Relaxed structures: Mn2HgGe

In Mn2HgGe, every Ge atom was replaced by Si, Sn or Pb. Each began in the structure of Mn2HgGe, and the atoms and the lattice relaxed within its symmetry.

Mn2HgSi (Pmmm), held on the lattice of Mn2HgGe, spin-polarized, relaxed in PBE:
{"group": "Pmmm", "cell": {"a": 2.885, "b": 3.417, "c": 6.414}, "sites": [["Hg", "1a", 0, 0, 0], ["Mn", "2t", 0.5, 0.5, 0.3009], ["Si", "1c", 0, 0, 0.5]]}
